Relaxed structures from a DFT study of Ru on Si's site in Si2ON2 (Cmc21)

They can include metastable forms and reference structures, such as a clean host or a free molecule. Learned potentials proposed many of the starting structures, and made any amorphous part.

A periodic cell (N64O32RuSi63, charge -4, atomic moments summing to 1.6 μB), relaxed in r2SCAN:
160
Lattice="-8.8846 0 9.712 8.8846 0 9.712 -8.8846 11.0019 0" pbc="T T T"
N -6.301 7.502 0.736
O -0.395 0.845 1.669
Si -10.184 10.461 2.306
Si -2.865 1.916 2.415
Si -1.56 4.669 2.416
Si -5.99 7.436 2.422
Si -7.308 10.17 2.421
O -4.419 7.064 2.689
O -8.82 9.733 2.919
N 2.038 0.648 3.225
N -2.479 3.443 3.186
N -6.93 6.191 3.178
N -6.329 8.917 3.206
N -2.165 0.643 3.307
Si 1.565 0.815 4.836
Si -5.994 3.593 4.839
Si -11.704 9.119 4.779
Si -1.614 0.828 4.873
Si -2.852 3.586 4.851
Si -7.303 6.335 4.85
Si -1.553 6.335 4.85
Si -6.01 9.08 4.86
O -0.018 1.134 5.077
O -4.422 3.956 5.069
O -8.876 6.648 5.102
O -4.435 9.391 5.148
N -6.324 2.085 5.56
N -2.484 2.104 5.65
N 2.458 2.072 5.631
N -6.928 4.828 5.601
N -1.925 4.83 5.612
N -6.385 7.568 5.622
N -2.486 7.567 5.604
N -6.94 10.316 5.632
N -10.838 10.332 5.658
Si -6.051 1.918 7.284
Si -2.888 1.94 7.303
Si 2.856 1.931 7.286
Si -7.292 4.669 7.283
Si -1.567 4.68 7.286
Si 1.579 4.687 7.283
Si -11.747 7.445 7.266
Si -6.015 7.423 7.289
Si -2.864 7.434 7.284
Si -10.466 10.187 7.306
Si -7.316 10.178 7.292
Si -1.58 10.196 7.296
O -4.45 1.622 7.53
O 4.426 1.642 7.511
O -8.881 4.384 7.495
O 0.006 4.358 7.526
O -4.441 7.087 7.514
O -8.889 9.871 7.568
N -7.049 0.725 7.813
N 2.481 3.438 8.044
N -6.342 3.467 8.017
N -10.831 6.197 8.033
N -6.949 6.193 8.036
N -1.934 6.188 8.035
N 1.957 6.189 8.029
N -6.397 8.932 8.043
N -2.521 8.932 8.022
N -1.956 0.696 8.063
N 1.934 0.687 8.051
N -2.476 3.442 8.053
N -11.37 8.934 8.057
Ru -7.975 0.929 9.648
Si -1.6 0.846 9.733
Si 1.559 0.83 9.72
Si -5.997 3.541 9.728
Si 6.019 3.547 9.712
Si -2.879 3.617 9.718
Si 2.87 3.583 9.712
Si -10.46 6.331 9.707
Si -7.309 6.32 9.713
Si 1.596 6.334 9.708
Si -1.564 6.352 9.712
Si -14.945 9.097 9.73
Si -11.772 9.083 9.72
Si -6.018 9.078 9.713
Si -2.857 9.111 9.713
Si 7.574 0.869 9.789
O 4.436 3.932 9.936
O -4.421 4.036 9.899
O -8.886 6.666 9.945
O 0.019 6.663 9.941
O -13.333 9.381 9.933
O -4.456 9.392 9.936
O -0.017 1.155 9.972
N -2.507 7.568 10.445
N -1.962 10.312 10.429
N -6.25 2.118 10.506
N -2.52 2.096 10.482
N 2.479 2.076 10.464
N 6.349 2.063 10.454
N -10.838 4.828 10.46
N -6.928 4.832 10.46
N -1.906 4.829 10.464
N 1.918 4.806 10.456
N -11.369 7.578 10.476
N -6.389 7.569 10.462
N -15.884 10.171 10.52
N -10.844 10.331 10.48
N -6.956 10.318 10.466
Si -6 1.907 12.111
Si 2.852 1.94 12.141
Si -7.284 4.651 12.127
Si -1.573 4.707 12.143
Si 1.568 4.692 12.134
Si -11.746 7.424 12.145
Si -5.976 7.419 12.127
Si -2.812 7.523 12.141
Si -7.308 10.177 12.148
Si -2.876 1.945 12.165
Si -10.461 10.189 12.151
O 4.417 1.681 12.371
O -8.871 4.392 12.382
O -0.001 4.368 12.393
O -4.401 7.135 12.372
O -8.887 9.841 12.376
O -4.414 1.625 12.501
N -1.914 0.706 12.893
N 1.933 0.691 12.889
N -6.399 3.424 12.927
N -2.487 3.462 12.901
N 2.485 3.456 12.882
N -10.805 6.191 12.89
N -6.901 6.175 12.887
N -1.933 6.212 12.888
N -11.392 8.942 12.897
N -6.373 8.928 12.87
N -2.412 8.998 12.858
Si -5.986 9.078 14.546
Si -1.558 0.84 14.581
Si 1.599 0.826 14.593
Si -6.027 3.563 14.574
Si -2.875 3.588 14.575
Si -7.282 6.329 14.554
Si -1.571 6.355 14.559
Si -11.749 9.089 14.578
O 0.017 1.171 14.796
O -4.451 3.901 14.828
O -8.861 6.657 14.794
O -4.413 9.395 14.775
N -2.495 2.084 15.318
N -6.935 4.824 15.328
N -1.956 4.844 15.319
N -6.356 7.562 15.307
N -2.477 7.601 15.315
N -10.827 10.328 15.303
N -6.948 10.28 15.264
Si -2.855 1.9 17.012
Si -1.577 4.678 16.993
Si -6.011 7.454 16.993
Si -7.341 10.196 16.978
O -8.907 9.742 17.114
O -4.433 7.109 17.222
N -2.001 0.657 17.735
N -2.51 3.446 17.738
N -6.392 8.943 17.74

A periodic cell (N64O32RuSi63, charge -3, atomic moments summing to 0.9 μB), relaxed in r2SCAN:
160
Lattice="-8.8846 0 9.712 8.8846 0 9.712 -8.8846 11.0019 0" pbc="T T T"
N -6.325 7.516 0.733
O -0.363 0.78 1.626
Si -10.236 10.391 2.345
Si -2.854 1.927 2.419
Si -1.569 4.683 2.42
Si -6.002 7.435 2.418
Si -7.361 10.168 2.437
O -4.433 7.074 2.69
O -8.852 9.714 2.961
N 2.009 0.648 3.212
N -2.487 3.452 3.186
N -6.94 6.191 3.171
N -6.341 8.931 3.181
N -2.136 0.655 3.296
Si 1.564 0.818 4.837
Si -6.002 3.59 4.834
Si -7.311 6.334 4.844
Si -11.717 9.122 4.789
Si -6.017 9.083 4.845
Si -1.608 0.836 4.876
Si -2.858 3.595 4.854
Si -1.559 6.344 4.851
O -0.015 1.147 5.084
O -4.431 3.948 5.073
O -8.881 6.649 5.102
O -4.445 9.401 5.134
N -6.337 2.08 5.561
N -2.484 2.111 5.645
N 2.48 2.063 5.623
N -6.938 4.824 5.596
N -1.933 4.839 5.612
N -6.386 7.569 5.606
N -2.489 7.579 5.606
N -6.952 10.313 5.62
N -10.846 10.34 5.654
Si -6.033 1.924 7.271
Si 2.877 1.92 7.282
Si -2.879 1.95 7.3
Si -7.304 4.673 7.276
Si -1.567 4.687 7.286
Si 1.58 4.679 7.279
Si -6.021 7.425 7.277
Si -2.869 7.439 7.282
Si -11.758 7.452 7.268
Si -10.479 10.191 7.306
Si -7.328 10.176 7.282
Si -1.572 10.199 7.302
O -4.444 1.634 7.53
O 4.45 1.614 7.527
O -8.889 4.375 7.508
O 0.006 4.355 7.527
O -4.446 7.096 7.512
O -8.901 9.869 7.562
N -7.001 0.7 7.832
N 1.936 0.685 8.04
N 2.499 3.434 8.034
N -6.374 3.453 8.018
N -10.837 6.208 8.034
N -6.955 6.194 8.027
N -1.937 6.196 8.034
N 1.95 6.186 8.026
N -6.409 8.93 8.033
N -2.525 8.943 8.024
N -1.959 0.702 8.059
N -2.483 3.452 8.052
N -11.405 8.95 8.058
Ru -7.925 0.818 9.611
Si -1.604 0.848 9.729
Si 1.553 0.829 9.708
Si -6.021 3.545 9.723
Si -11.738 3.551 9.718
Si -2.887 3.612 9.717
Si 2.874 3.578 9.705
Si -10.475 6.348 9.71
Si -7.324 6.327 9.705
Si -1.573 6.346 9.713
Si 1.586 6.329 9.704
Si -14.98 9.095 9.717
Si -11.811 9.1 9.723
Si -6.034 9.076 9.704
Si -2.883 9.089 9.709
Si 7.562 0.797 9.845
O -4.442 3.992 9.909
O -8.899 6.679 9.943
O 0.009 6.654 9.945
O -4.471 9.39 9.931
O -0.021 1.152 9.965
O 4.445 3.897 9.95
O -13.379 9.419 9.957
N -2.521 7.56 10.446
N -1.98 10.278 10.446
N -6.362 2.123 10.494
N -2.519 2.097 10.48
N 2.474 2.073 10.453
N 6.424 2.071 10.46
N -10.842 4.84 10.463
N -6.947 4.835 10.453
N -1.928 4.83 10.468
N 1.928 4.807 10.451
N -11.4 7.591 10.472
N -6.397 7.568 10.455
N -16.015 10.144 10.492
N -10.868 10.339 10.479
N -6.967 10.317 10.456
Si -6.039 1.915 12.1
Si 2.857 1.939 12.125
Si -7.297 4.659 12.125
Si -1.582 4.703 12.146
Si 1.564 4.688 12.128
Si -11.758 7.434 12.148
Si -5.99 7.42 12.12
Si -2.829 7.512 12.142
Si -10.475 10.195 12.148
Si -7.318 10.177 12.136
Si -2.893 1.947 12.157
O 4.429 1.678 12.334
O -4.445 1.632 12.438
O -8.881 4.389 12.38
O -0.007 4.367 12.384
O -4.414 7.136 12.373
O -8.898 9.859 12.371
N -1.941 0.707 12.898
N 1.941 0.69 12.876
N -6.408 3.427 12.92
N -2.497 3.458 12.907
N 2.485 3.451 12.876
N -10.815 6.202 12.891
N -6.912 6.178 12.883
N -1.941 6.213 12.89
N -11.398 8.949 12.901
N -6.385 8.928 12.863
N -2.433 9 12.858
Si -5.994 9.074 14.534
Si -1.565 0.845 14.579
Si 1.595 0.826 14.569
Si -6.025 3.564 14.569
Si -2.875 3.589 14.583
Si -7.291 6.326 14.552
Si -1.577 6.359 14.561
Si -11.757 9.099 14.581
O 0.015 1.165 14.788
O -4.451 3.899 14.828
O -8.867 6.66 14.795
O -4.424 9.398 14.772
N -2.485 2.088 15.337
N -6.939 4.82 15.323
N -1.961 4.849 15.324
N -6.364 7.563 15.301
N -2.482 7.608 15.317
N -10.842 10.343 15.32
N -6.953 10.283 15.251
Si -2.835 1.904 17.031
Si -1.583 4.691 16.996
Si -6.016 7.443 16.985
Si -7.333 10.18 16.952
O -8.9 9.749 17.118
O -4.441 7.102 17.22
N -2.5 3.45 17.748
N -6.397 8.938 17.73
N -1.922 0.684 17.771

A periodic cell (N64O32RuSi63, charge -1, atomic moments summing to 0.9 μB), relaxed in r2SCAN:
160
Lattice="-8.8846 0 9.712 8.8846 0 9.712 -8.8846 11.0019 0" pbc="T T T"
N -6.328 7.479 0.73
Si -1.584 4.657 2.421
Si -6.014 7.388 2.415
Si -7.327 10.135 2.394
Si -2.976 1.931 2.454
O -4.438 7.082 2.697
O -8.913 9.877 2.716
N 1.976 0.625 3.171
N -2.009 0.694 3.179
N -2.533 3.439 3.178
N -6.946 6.148 3.17
N -6.415 8.881 3.182
Si -1.58 0.833 4.836
Si 1.577 0.779 4.826
Si -6.019 3.545 4.83
Si -7.312 6.29 4.846
Si -1.568 6.332 4.849
Si -6.023 9.039 4.842
Si -2.877 3.589 4.855
Si -11.765 9.081 4.852
O 0.003 1.114 5.06
O -4.453 3.908 5.085
O -8.881 6.632 5.1
O -4.451 9.384 5.103
N -6.34 2.021 5.555
N 2.492 2.02 5.6
N -2.456 2.094 5.608
N -6.961 4.772 5.594
N -1.956 4.833 5.61
N -6.374 7.523 5.601
N -2.483 7.577 5.614
N -10.853 10.332 5.608
N -6.953 10.275 5.602
Si -5.962 1.879 7.24
Si -2.815 1.943 7.28
Si 2.856 1.877 7.27
Si -7.323 4.619 7.271
Si 1.569 4.63 7.263
Si -1.568 4.687 7.28
Si -11.747 7.417 7.281
Si -6.015 7.382 7.275
Si -2.861 7.432 7.286
Si -7.322 10.133 7.271
Si -10.465 10.172 7.277
Si -1.56 10.201 7.322
O 4.432 1.57 7.512
O -4.378 1.666 7.501
O -8.904 4.315 7.52
O -0.004 4.341 7.508
O -4.434 7.093 7.527
O -8.897 9.818 7.513
N -6.75 0.56 7.871
N 1.938 0.636 8.034
N -1.915 0.685 8.039
N -6.401 3.377 8.014
N -2.451 3.44 8.05
N 2.461 3.375 8.027
N -6.945 6.138 8.02
N 1.96 6.122 8.023
N -10.819 6.181 8.042
N -1.935 6.193 8.04
N -11.389 8.93 8.035
N -6.402 8.891 8.027
N -2.493 8.942 8.046
Ru -7.625 0.851 9.636
Si -1.572 0.828 9.719
Si 1.576 0.792 9.707
Si -5.998 3.531 9.69
Si -2.864 3.589 9.71
Si 2.817 3.56 9.7
Si 5.899 3.609 9.715
Si -10.467 6.313 9.718
Si -7.318 6.279 9.696
Si -1.563 6.337 9.714
Si 1.573 6.291 9.693
Si -14.914 9.018 9.68
Si -6.029 9.038 9.698
Si -11.767 9.074 9.708
Si -2.879 9.079 9.716
Si 7.134 0.914 9.8
O -4.43 3.952 9.9
O 4.349 4.056 9.906
O 0.01 6.676 9.936
O -13.339 9.377 9.922
O -4.46 9.376 9.942
O 0.008 1.138 9.969
O -8.889 6.615 9.958
O -9.268 1.552 10.37
N -6.947 4.776 10.443
N 1.842 4.761 10.447
N -6.387 7.523 10.441
N 2.523 2.03 10.459
N -6.291 2.065 10.476
N -2.496 2.076 10.475
N 6.024 2.061 10.457
N -10.869 4.802 10.467
N -1.935 4.828 10.473
N -11.382 7.567 10.472
N -2.49 7.575 10.47
N -15.89 10.146 10.452
N -10.846 10.322 10.469
N -6.958 10.277 10.453
N -1.992 10.338 10.476
Si -5.999 1.873 12.119
Si -7.316 4.612 12.114
Si 1.534 4.649 12.131
Si -1.591 4.675 12.15
Si -11.757 7.421 12.147
Si -6.018 7.372 12.112
Si -2.873 7.426 12.141
Si -7.33 10.128 12.128
Si -10.465 10.167 12.141
Si -1.591 10.195 12.142
Si -2.868 1.917 12.151
Si 2.824 1.893 12.151
O -4.422 1.574 12.442
O -8.898 4.333 12.375
O -0.03 4.333 12.421
O -4.441 7.067 12.364
O -8.901 9.79 12.365
O 4.369 1.58 12.535
N 1.888 0.645 12.873
N -1.916 0.683 12.901
N -6.394 3.386 12.893
N -2.515 3.435 12.902
N 2.463 3.413 12.873
N -6.94 6.131 12.867
N -10.82 6.18 12.888
N -1.947 6.188 12.901
N -11.396 8.936 12.904
N -6.386 8.884 12.857
N -2.516 8.938 12.891
Si -7.308 6.276 14.539
Si -6.024 9.018 14.532
Si -1.559 0.828 14.582
Si 1.573 0.777 14.566
Si -6.026 3.529 14.555
Si -2.882 3.573 14.576
Si -1.573 6.326 14.573
Si -11.755 9.088 14.582
O 0.011 1.149 14.838
O -4.458 3.871 14.825
O -8.874 6.635 14.799
O -4.46 9.377 14.802
N -7.006 10.219 15.246
N -2.486 2.071 15.335
N -6.956 4.769 15.303
N -1.965 4.822 15.331
N -6.357 7.497 15.286
N -2.485 7.577 15.323
N -10.832 10.33 15.351
Si -2.882 1.925 17.006
Si -1.59 4.663 17.006
Si -6.002 7.356 16.966
Si -7.271 10.114 16.954
O -4.426 7.049 17.217
O -8.868 9.9 17.28
N -6.397 8.839 17.715
N -1.954 0.707 17.798
N -2.55 3.443 17.762

A periodic cell (N64O32RuSi63, charge +1, atomic moments summing to 0.8 μB), relaxed in r2SCAN:
160
Lattice="-8.8846 0 9.712 8.8846 0 9.712 -8.8846 11.0019 0" pbc="T T T"
N -6.362 7.554 0.753
Si -1.574 4.664 2.423
Si -6.003 7.413 2.434
Si -2.934 1.932 2.453
Si -7.314 10.153 2.459
O -4.434 7.096 2.681
O -8.895 9.875 2.65
N -1.965 0.696 3.169
N 1.948 0.685 3.166
N -2.517 3.438 3.183
N -6.942 6.187 3.185
N -6.384 8.924 3.193
Si -1.584 0.833 4.845
Si -6.017 3.587 4.847
Si 1.563 0.831 4.855
Si -2.876 3.586 4.859
Si -7.314 6.33 4.86
Si -1.571 6.331 4.85
Si -11.755 9.081 4.856
Si -6.007 9.075 4.869
O -0.008 1.154 5.072
O -4.448 3.91 5.111
O -8.883 6.66 5.108
O -4.438 9.409 5.106
N -6.377 2.067 5.599
N -2.499 2.073 5.609
N 2.485 2.072 5.605
N -6.949 4.816 5.613
N -1.943 4.822 5.606
N -6.383 7.566 5.616
N -2.505 7.565 5.607
N -10.828 10.325 5.604
N -6.943 10.322 5.603
Si -5.973 1.949 7.257
Si -2.845 1.923 7.285
Si 2.841 1.923 7.283
Si -7.329 4.671 7.282
Si -1.57 4.68 7.277
Si 1.564 4.674 7.281
Si -11.744 7.42 7.285
Si -6.016 7.417 7.289
Si -2.875 7.413 7.279
Si -10.452 10.172 7.277
Si -7.314 10.17 7.281
Si -1.598 10.174 7.288
O -4.423 1.603 7.541
O 4.412 1.607 7.514
O -8.892 4.322 7.538
O -0.003 4.353 7.524
O -4.445 7.086 7.534
O -8.883 9.837 7.517
N -6.892 0.648 7.979
N -1.93 0.679 8.039
N 1.928 0.678 8.038
N -6.387 3.425 8.045
N -2.474 3.429 8.037
N 2.471 3.427 8.038
N -10.821 6.177 8.04
N -6.949 6.175 8.041
N -1.941 6.183 8.039
N 1.947 6.178 8.038
N -11.372 8.93 8.034
N -6.384 8.932 8.035
N -2.503 8.922 8.038
Si -1.566 0.827 9.714
Si 1.572 0.828 9.715
Si 7.099 0.85 9.707
Si -5.936 3.648 9.688
Si -2.819 3.59 9.71
Si 2.836 3.588 9.71
Si 5.949 3.609 9.705
Si -10.461 6.318 9.715
Si -7.317 6.327 9.714
Si -1.56 6.339 9.71
Si 1.565 6.328 9.708
Si -14.85 9.03 9.68
Si -11.73 9.077 9.707
Si -6.02 9.077 9.709
Si -2.881 9.063 9.708
Ru -7.439 0.925 9.769
O -4.382 3.995 9.928
O 4.393 3.992 9.934
O 0.006 6.704 9.947
O -13.307 9.418 9.937
O 0.002 1.161 9.967
O -9.149 1.47 9.964
O -8.888 6.632 9.973
O -4.447 9.403 9.958
N -6.199 2.122 10.503
N -2.501 2.069 10.47
N 2.505 2.07 10.469
N 6.184 2.069 10.466
N -10.841 4.805 10.464
N -6.926 4.812 10.465
N -1.892 4.822 10.466
N 1.896 4.816 10.466
N -11.38 7.568 10.466
N -6.388 7.566 10.463
N -2.5 7.567 10.469
N -15.799 10.252 10.474
N -10.818 10.319 10.469
N -6.943 10.318 10.466
N -1.958 10.325 10.457
Si -7.311 4.668 12.139
Si -1.563 4.684 12.148
Si 1.559 4.679 12.146
Si -11.745 7.421 12.141
Si -6.014 7.418 12.135
Si -2.872 7.423 12.143
Si -10.445 10.168 12.142
Si -7.316 10.166 12.138
Si -1.595 10.187 12.137
Si -5.952 1.93 12.212
Si -2.834 1.925 12.152
Si 2.841 1.923 12.15
O -8.882 4.324 12.368
O -0.002 4.348 12.423
O -4.443 7.09 12.383
O -8.881 9.815 12.385
O -4.399 1.574 12.454
O 4.398 1.587 12.467
N -1.903 0.684 12.896
N 1.907 0.681 12.894
N -6.372 3.439 12.908
N -2.497 3.443 12.892
N 2.49 3.441 12.892
N -10.815 6.179 12.887
N -6.949 6.179 12.888
N -1.94 6.191 12.899
N -11.386 8.937 12.892
N -6.375 8.932 12.886
N -2.503 8.939 12.892
Si -1.564 0.827 14.576
Si 1.564 0.824 14.569
Si -6.013 3.59 14.584
Si -2.869 3.585 14.565
Si -7.318 6.329 14.561
Si -1.57 6.332 14.573
Si -11.753 9.076 14.565
Si -6.006 9.069 14.556
O -4.441 3.906 14.825
O -8.885 6.66 14.816
O -4.442 9.409 14.819
O 0.002 1.158 14.856
N -2.506 2.069 15.312
N -6.948 4.823 15.323
N -1.941 4.82 15.325
N -6.376 7.56 15.311
N -2.499 7.572 15.323
N -10.823 10.315 15.324
N -6.956 10.3 15.309
Si -2.909 1.938 16.973
Si -1.579 4.665 16.999
Si -6.002 7.396 16.978
Si -7.324 10.118 16.97
O -4.433 7.093 17.242
O -8.897 9.902 17.284
N -2.026 0.673 17.743
N -6.387 8.907 17.737
N -2.528 3.434 17.751

A periodic cell (N32O16RuSi31, charge -2), relaxed in r2SCAN:
80
Lattice="8.8846 -5.5009 0 -8.8846 -5.5009 0 0 -5.5009 -9.712" pbc="T T T"
Si -2.961 -12.894 -9.705
Si -1.533 -10.164 -9.696
Si -2.836 -7.378 -9.694
O 4.454 -12.63 -9.524
O -4.512 -12.451 -9.534
Si 7.414 -10.04 -9.538
O 0.055 -9.881 -9.48
N 2.488 -14.483 -8.996
N -1.963 -11.674 -8.955
N 1.957 -11.745 -9.009
N 2.6 -9.005 -9.015
N 6.121 -8.934 -8.991
N 1.758 -6.363 -9.018
N 6.939 -11.631 -8.925
N -2.436 -8.902 -8.947
O -0.323 -14.919 -8.571
Si -6.031 -9.153 -7.38
Si 1.519 -6.354 -7.366
Si 1.599 -11.891 -7.334
Si -1.552 -11.825 -7.291
Si -2.864 -9.073 -7.284
Si 2.867 -9.098 -7.32
Si 5.974 -9.051 -7.283
Si -1.588 -6.29 -7.26
O 0.016 -12.127 -7.051
O -4.43 -9.424 -7.078
O 4.42 -9.357 -6.928
O -0.039 -6.619 -6.93
N 2.511 -13.141 -6.578
N -6.892 -10.395 -6.563
N 1.972 -10.372 -6.587
N 2.448 -7.602 -6.576
N -2.468 -13.053 -6.52
N -1.929 -10.31 -6.518
N 6.839 -10.32 -6.486
N -2.502 -7.565 -6.518
Si 1.633 -10.233 -4.902
Si -1.521 -10.148 -4.852
Si -6.004 -7.512 -4.921
Si 2.892 -7.466 -4.927
Si -1.564 -4.653 -4.863
Si 1.602 -4.747 -4.913
Si -2.854 -7.417 -4.845
Si 6.055 -7.381 -4.845
O 4.465 -7.086 -4.661
O 0.029 -4.394 -4.659
O 0.062 -9.855 -4.646
O -4.439 -7.159 -4.615
N 1.923 -11.793 -4.218
N 2.6 -8.99 -4.19
N -1.926 -11.631 -4.058
N -6.341 -9.024 -4.147
N -2.414 -8.899 -4.07
N 6.49 -8.867 -4.082
N 1.947 -6.254 -4.137
N -1.967 -6.149 -4.083
Si 2.959 -9.138 -2.497
Si -7.204 -6.38 -2.509
Si 1.592 -6.397 -2.463
Si 2.919 -3.656 -2.47
Si -2.807 -9.069 -2.391
Si -1.57 -6.308 -2.417
Si 7.394 -6.248 -2.376
Si -2.765 -3.507 -2.416
O 0.079 -12.112 -2.189
O -4.38 -9.469 -2.231
O 4.556 -9.293 -2.231
O 0.002 -6.678 -2.211
N 2.2 -10.457 -1.885
N -6.368 -7.673 -1.732
N 2.499 -7.643 -1.725
N -2.521 -7.527 -1.662
N 1.987 -4.892 -1.712
N -1.882 -4.784 -1.665
N -1.825 -10.239 -1.594
N 6.483 -7.511 -1.641
Ru 1.09 -10.159 -0.217
Si 2.869 -7.532 -0.035
Si 1.635 -4.726 -0.031
Si 2.819 -1.925 -0.046

A periodic cell (N32O16RuSi31, charge -2), relaxed in r2SCAN:
80
Lattice="8.8846 -5.5009 0 -8.8846 -5.5009 0 0 -5.5009 -9.712" pbc="T T T"
Si -3.01 -12.848 -9.676
Si -1.554 -10.133 -9.673
Si -2.845 -7.356 -9.688
O 4.434 -12.634 -9.604
O -4.573 -12.474 -9.515
Si 7.326 -10.016 -9.526
O 0.04 -9.901 -9.456
N 2.507 -14.522 -8.999
N 1.939 -11.777 -8.998
N 2.581 -9.041 -9.001
N 1.704 -6.405 -9
N -2.024 -11.625 -8.928
N 6.859 -11.592 -8.891
N -2.439 -8.864 -8.917
N 6.121 -8.869 -8.939
O -0.294 -14.989 -8.706
Si -6.049 -9.174 -7.377
Si 1.479 -6.367 -7.353
Si 1.572 -11.909 -7.327
Si -1.587 -11.786 -7.271
Si 2.841 -9.113 -7.307
Si -2.885 -9.038 -7.259
Si 5.947 -9.006 -7.244
Si -1.626 -6.252 -7.241
O -0.02 -12.119 -7.058
O -4.443 -9.416 -7.054
O 4.399 -9.347 -6.906
O -0.084 -6.616 -6.91
N 2.469 -13.164 -6.57
N -6.911 -10.411 -6.552
N 1.955 -10.394 -6.575
N 2.419 -7.617 -6.567
N -2.5 -13.005 -6.488
N -1.937 -10.268 -6.49
N 6.842 -10.264 -6.471
N -2.549 -7.521 -6.496
Si 1.622 -10.241 -4.89
Si -6.053 -7.527 -4.912
Si 2.888 -7.477 -4.924
Si 1.587 -4.773 -4.903
Si -1.525 -10.097 -4.825
Si -2.904 -7.381 -4.825
Si 6.058 -7.331 -4.81
Si -1.575 -4.625 -4.844
O 0.063 -9.806 -4.628
O -4.494 -7.152 -4.596
O 4.457 -7.067 -4.642
O 0.02 -4.425 -4.63
N 1.856 -11.816 -4.203
N 2.621 -9.012 -4.192
N -6.367 -9.043 -4.142
N 6.541 -8.807 -4.065
N 1.928 -6.281 -4.13
N -2.04 -6.1 -4.061
N -1.912 -11.582 -4.017
N -2.433 -8.855 -4.045
Si 3.016 -9.127 -2.505
Si 1.545 -6.428 -2.462
Si -7.15 -6.348 -2.477
Si 2.866 -3.679 -2.462
Si -2.862 -9.02 -2.372
Si -1.62 -6.278 -2.402
Si -2.7 -3.434 -2.4
Si 7.416 -6.155 -2.33
O -4.426 -9.442 -2.227
O 4.61 -9.068 -2.248
O -0.053 -6.674 -2.23
O 0.13 -11.796 -2.069
N -6.399 -5.032 -1.87
N -6.464 -7.723 -1.711
N 2.41 -7.692 -1.716
N 1.961 -4.932 -1.702
N -1.903 -10.18 -1.554
N -2.58 -7.482 -1.636
N 6.605 -7.474 -1.599
N -1.898 -4.752 -1.642
Ru 1.157 -10.214 -0.312
Si 2.846 -7.565 -0.039
Si 1.615 -4.759 -0.02
Si 2.763 -1.958 -0.03

A periodic cell (N32O16RuSi31, charge +2, net moment 2 μB), relaxed in HSE06:
80
Lattice="8.8846 -5.5009 0 -8.8846 -5.5009 0 0 -5.5009 -9.712" pbc="T T T"
Si -1.564 -10.194 -9.708
O 4.479 -12.597 -9.502
O -4.48 -12.524 -9.497
O 0.003 -9.862 -9.453
O -0.188 -15.149 -9.434
N -6.934 -11.693 -8.957
N 1.953 -11.693 -8.958
N 6.932 -11.68 -8.957
N -2.481 -8.945 -8.951
N 2.495 -8.942 -8.96
N -2.639 -14.425 -8.949
N 2.61 -14.408 -8.918
N -1.951 -11.695 -8.949
Si -1.56 -11.845 -7.279
Si 1.566 -11.843 -7.281
Si -2.814 -9.091 -7.273
Si 2.858 -9.094 -7.277
Si 5.972 -9.069 -7.253
Si -1.593 -6.316 -7.28
Si -5.936 -9.092 -7.187
Si 1.561 -6.333 -7.222
O 0.009 -12.211 -7.059
O -0.005 -6.631 -7.088
O -4.388 -9.446 -7.012
O 4.412 -9.414 -6.985
N -2.509 -13.065 -6.522
N 2.53 -13.07 -6.535
N -6.929 -10.318 -6.531
N -1.889 -10.326 -6.524
N 1.916 -10.326 -6.537
N 6.926 -10.312 -6.535
N -2.485 -7.572 -6.529
N 2.498 -7.571 -6.535
Si 1.563 -10.171 -4.866
Si -5.987 -7.427 -4.859
Si -2.859 -7.42 -4.857
Si 2.892 -7.411 -4.865
Si -1.577 -4.672 -4.862
Si -1.554 -10.17 -4.846
Si 6.025 -7.418 -4.848
Si 1.558 -4.673 -4.848
O 0.013 -9.839 -4.561
O -4.431 -7.096 -4.602
O 4.451 -7.091 -4.594
O -0.003 -4.348 -4.629
N -1.928 -11.682 -4.095
N 1.942 -11.695 -4.122
N -6.391 -8.936 -4.115
N -2.495 -8.932 -4.107
N 2.521 -8.936 -4.125
N 6.401 -8.929 -4.102
N -1.94 -6.179 -4.104
N 1.942 -6.19 -4.109
Si 2.969 -9.033 -2.493
Si -7.331 -6.418 -2.488
Si 2.862 -3.624 -2.452
Si -2.898 -9.062 -2.448
Si -1.577 -6.343 -2.433
Si 1.54 -6.35 -2.445
Si 7.293 -6.312 -2.425
Si -2.812 -3.586 -2.432
O -4.46 -9.402 -2.186
O 4.49 -9.389 -2.166
O -0.011 -6.703 -2.186
O 0 -12.038 -2.123
N 2.075 -10.379 -1.735
N -2.013 -10.321 -1.672
N -6.429 -7.616 -1.687
N -2.521 -7.568 -1.672
N 2.469 -7.609 -1.667
N 6.436 -7.587 -1.667
N 1.941 -4.855 -1.678
N -1.921 -4.834 -1.669
Ru 1.507 -10.088 -0.037
Si -2.902 -7.396 -0.006
Si 2.921 -7.343 -0.035
Si 1.557 -4.686 -0.009
Si 7.114 -4.664 -0.002
Si -2.83 -1.951 -0.005
Si 2.894 -1.987 -0.046
